Relaxed structures: TiNbAl6

In TiNbAl6, every Ti atom was replaced by Hf, Ta or W. Each began in the structure of TiNbAl6, and the atoms and the lattice relaxed within its symmetry.

HfNbAl6 (C2/m), relaxed in PBEsol (VASP):
{"group": "C2/m", "cell": {"a": 9.534, "b": 3.862, "c": 7.741, "beta": 113.96}, "sites": [["Al", "4i", 0.0017, 0.5, 0.2453], ["Al", "4i", 0.2493, 0.5, 0.1226], ["Al", "4i", 0.2495, 0, 0.3721], ["Hf", "2c", 0, 0, 0.5], ["Nb", "2a", 0, 0, 0]]}
